Relaxed structures: TiRu3O8

Biaxial strain was applied to TiRu3O8 in the (001) plane. Positive strain is tensile. Indices refer to the conventional cell of the ordered crystal (Immm). On the tetragonal axes of the simpler crystal in which Ti and Ru aren't told apart, (001) is of the type {110}. The atoms and the rest of the lattice relaxed, so that the only stress is the imposed one.

TiRu3O8 (Immm), relaxed in r2SCAN (VASP):
{"group": "Immm", "cell": {"a": 6.009, "b": 6.464, "c": 6.491}, "sites": [["O", "4g", 0, 0.1899, 0], ["O", "4h", 0, 0.2942, 0.5], ["O", "8m", 0.2436, 0.5, 0.1992], ["Ru", "2c", 0, 0, 0.5], ["Ru", "4e", 0.2437, 0.5, 0.5], ["Ti", "2d", 0, 0.5, 0]]}

TiRu3O8 (Immm), -0.8% biaxial strain in the (001) plane, relaxed in r2SCAN (VASP):
{"group": "Immm", "cell": {"a": 5.96, "b": 6.413, "c": 6.518}, "sites": [["O", "4g", 0, 0.19, 0], ["O", "4h", 0, 0.2934, 0.5], ["O", "8m", 0.2433, 0.5, 0.1999], ["Ru", "2c", 0, 0, 0.5], ["Ru", "4e", 0.243, 0.5, 0.5], ["Ti", "2d", 0, 0.5, 0]]}

TiRu3O8 (Immm), -0.8% biaxial strain in the (001) plane, relaxed in PBE (VASP):
{"group": "Immm", "cell": {"a": 5.861, "b": 6.551, "c": 6.628}, "sites": [["O", "4g", 0, 0.1871, 0], ["O", "4h", 0, 0.2872, 0.5], ["O", "8m", 0.2407, 0.5, 0.2012], ["Ru", "2c", 0, 0, 0.5], ["Ru", "4e", 0.2373, 0.5, 0.5], ["Ti", "2d", 0, 0.5, 0]]}

TiRu3O8 (Immm), +0.8% biaxial strain in the (001) plane, relaxed in r2SCAN (VASP):
{"group": "Immm", "cell": {"a": 6.057, "b": 6.465, "c": 6.516}, "sites": [["O", "4i", 0, 0, 0.1896], ["O", "4j", 0, 0.5, 0.295], ["O", "8n", 0.2439, 0.1985, 0.5], ["Ru", "2d", 0, 0.5, 0], ["Ru", "4e", 0.2445, 0.5, 0.5], ["Ti", "2c", 0, 0, 0.5]]}

TiRu3O8 (Immm), +0.8% biaxial strain in the (001) plane, relaxed in PBE (VASP):
{"group": "Immm", "cell": {"a": 5.956, "b": 6.58, "c": 6.657}, "sites": [["O", "4i", 0, 0, 0.1851], ["O", "4j", 0, 0.5, 0.2883], ["O", "8n", 0.2408, 0.1996, 0.5], ["Ru", "2d", 0, 0.5, 0], ["Ru", "4e", 0.2386, 0.5, 0.5], ["Ti", "2c", 0, 0, 0.5]]}

TiRu3O8 (Immm), +1.6% biaxial strain in the (001) plane, relaxed in r2SCAN (VASP):
{"group": "Immm", "cell": {"a": 6.105, "b": 6.439, "c": 6.568}, "sites": [["O", "4i", 0, 0, 0.1894], ["O", "4j", 0, 0.5, 0.2958], ["O", "8n", 0.2442, 0.1978, 0.5], ["Ru", "2d", 0, 0.5, 0], ["Ru", "4e", 0.2452, 0.5, 0.5], ["Ti", "2c", 0, 0, 0.5]]}

TiRu3O8 (Immm), +1.6% biaxial strain in the (001) plane, relaxed in PBE (VASP):
{"group": "Immm", "cell": {"a": 6.003, "b": 6.556, "c": 6.709}, "sites": [["O", "4i", 0, 0, 0.184], ["O", "4j", 0, 0.5, 0.2889], ["O", "8n", 0.241, 0.1987, 0.5], ["Ru", "2d", 0, 0.5, 0], ["Ru", "4e", 0.2393, 0.5, 0.5], ["Ti", "2c", 0, 0, 0.5]]}

TiRu3O8 (Immm), +1.6% biaxial strain in the (001) plane, other dimensions held, relaxed in r2SCAN (VASP):
{"group": "Immm", "cell": {"a": 6.105, "b": 6.491, "c": 6.568}, "sites": [["O", "4i", 0, 0, 0.1886], ["O", "4j", 0, 0.5, 0.2954], ["O", "8n", 0.2436, 0.198, 0.5], ["Ru", "2d", 0, 0.5, 0], ["Ru", "4e", 0.2449, 0.5, 0.5], ["Ti", "2c", 0, 0, 0.5]]}

TiRu3O8 (Immm), +1.6% biaxial strain in the (001) plane, other dimensions held, relaxed in PBE (VASP):
{"group": "Immm", "cell": {"a": 6.003, "b": 6.604, "c": 6.709}, "sites": [["O", "4i", 0, 0, 0.1836], ["O", "4j", 0, 0.5, 0.2888], ["O", "8n", 0.2405, 0.1989, 0.5], ["Ru", "2d", 0, 0.5, 0], ["Ru", "4e", 0.2391, 0.5, 0.5], ["Ti", "2c", 0, 0, 0.5]]}
